Relaxed structures: LuGa2Al4P7

Hydrostatic pressure was applied to LuGa2Al4P7. The atoms and the lattice relaxed at each pressure.

LuGa2Al4P7 (Imm2), at 0.5 GPa, relaxed in r2SCAN (VASP):
{"group": "Imm2", "cell": {"a": 3.906, "b": 3.907, "c": 39.289}, "sites": [["Al", "2a", 0, 0, 0.1499], ["Al", "2a", 0, 0, 0.4243], ["Al", "2a", 0, 0, 0.7187], ["Al", "2a", 0, 0, 0.8556], ["Ga", "2a", 0, 0, 0.2872], ["Ga", "2a", 0, 0, 0.9928], ["Lu", "2a", 0, 0, 0.5714], ["P", "2b", 0, 0.5, 0.0271], ["P", "2b", 0, 0.5, 0.1844], ["P", "2b", 0, 0.5, 0.3215], ["P", "2b", 0, 0.5, 0.4584], ["P", "2b", 0, 0.5, 0.6158], ["P", "2b", 0, 0.5, 0.7529], ["P", "2b", 0, 0.5, 0.89]]}

LuGa2Al4P7 (Imm2), at 0.5 GPa, relaxed in PBEsol (VASP):
{"group": "Imm2", "cell": {"a": 3.897, "b": 3.898, "c": 39.213}, "sites": [["Al", "2a", 0, 0, 0.1496], ["Al", "2a", 0, 0, 0.4245], ["Al", "2a", 0, 0, 0.7186], ["Al", "2a", 0, 0, 0.8557], ["Ga", "2a", 0, 0, 0.2871], ["Ga", "2a", 0, 0, 0.9931], ["Lu", "2a", 0, 0, 0.5713], ["P", "2b", 0, 0.5, 0.0273], ["P", "2b", 0, 0.5, 0.1842], ["P", "2b", 0, 0.5, 0.3214], ["P", "2b", 0, 0.5, 0.4588], ["P", "2b", 0, 0.5, 0.6153], ["P", "2b", 0, 0.5, 0.7529], ["P", "2b", 0, 0.5, 0.8901]]}

LuGa2Al4P7 (Imm2), at 1 GPa, relaxed in r2SCAN (VASP):
{"group": "Imm2", "cell": {"a": 3.898, "b": 3.899, "c": 39.222}, "sites": [["Al", "2b", 0, 0.5, 0.1499], ["Al", "2b", 0, 0.5, 0.4243], ["Al", "2b", 0, 0.5, 0.7187], ["Al", "2b", 0, 0.5, 0.8556], ["Ga", "2b", 0, 0.5, 0.2872], ["Ga", "2b", 0, 0.5, 0.9928], ["Lu", "2b", 0, 0.5, 0.5714], ["P", "2a", 0, 0, 0.0271], ["P", "2a", 0, 0, 0.1844], ["P", "2a", 0, 0, 0.3215], ["P", "2a", 0, 0, 0.4584], ["P", "2a", 0, 0, 0.6158], ["P", "2a", 0, 0, 0.7529], ["P", "2a", 0, 0, 0.89]]}

LuGa2Al4P7 (Imm2), at 1 GPa, relaxed in PBEsol (VASP):
{"group": "Imm2", "cell": {"a": 3.889, "b": 3.89, "c": 39.144}, "sites": [["Al", "2b", 0, 0.5, 0.1496], ["Al", "2b", 0, 0.5, 0.4245], ["Al", "2b", 0, 0.5, 0.7186], ["Al", "2b", 0, 0.5, 0.8557], ["Ga", "2b", 0, 0.5, 0.2871], ["Ga", "2b", 0, 0.5, 0.9931], ["Lu", "2b", 0, 0.5, 0.5713], ["P", "2a", 0, 0, 0.0273], ["P", "2a", 0, 0, 0.1842], ["P", "2a", 0, 0, 0.3214], ["P", "2a", 0, 0, 0.4588], ["P", "2a", 0, 0, 0.6154], ["P", "2a", 0, 0, 0.7529], ["P", "2a", 0, 0, 0.8901]]}

LuGa2Al4P7 (Imm2), at 2 GPa, relaxed in r2SCAN (VASP):
{"group": "Imm2", "cell": {"a": 3.883, "b": 3.885, "c": 39.088}, "sites": [["Al", "2a", 0, 0, 0.1499], ["Al", "2a", 0, 0, 0.4243], ["Al", "2a", 0, 0, 0.7187], ["Al", "2a", 0, 0, 0.8556], ["Ga", "2a", 0, 0, 0.2872], ["Ga", "2a", 0, 0, 0.9928], ["Lu", "2a", 0, 0, 0.5714], ["P", "2b", 0, 0.5, 0.027], ["P", "2b", 0, 0.5, 0.1844], ["P", "2b", 0, 0.5, 0.3215], ["P", "2b", 0, 0.5, 0.4584], ["P", "2b", 0, 0.5, 0.6158], ["P", "2b", 0, 0.5, 0.7529], ["P", "2b", 0, 0.5, 0.89]]}

LuGa2Al4P7 (Imm2), at 2 GPa, relaxed in PBEsol (VASP):
{"group": "Imm2", "cell": {"a": 3.874, "b": 3.875, "c": 39.01}, "sites": [["Al", "2a", 0, 0, 0.1496], ["Al", "2a", 0, 0, 0.4245], ["Al", "2a", 0, 0, 0.7186], ["Al", "2a", 0, 0, 0.8557], ["Ga", "2a", 0, 0, 0.2871], ["Ga", "2a", 0, 0, 0.9931], ["Lu", "2a", 0, 0, 0.5713], ["P", "2b", 0, 0.5, 0.0272], ["P", "2b", 0, 0.5, 0.1843], ["P", "2b", 0, 0.5, 0.3214], ["P", "2b", 0, 0.5, 0.4588], ["P", "2b", 0, 0.5, 0.6154], ["P", "2b", 0, 0.5, 0.7529], ["P", "2b", 0, 0.5, 0.8901]]}
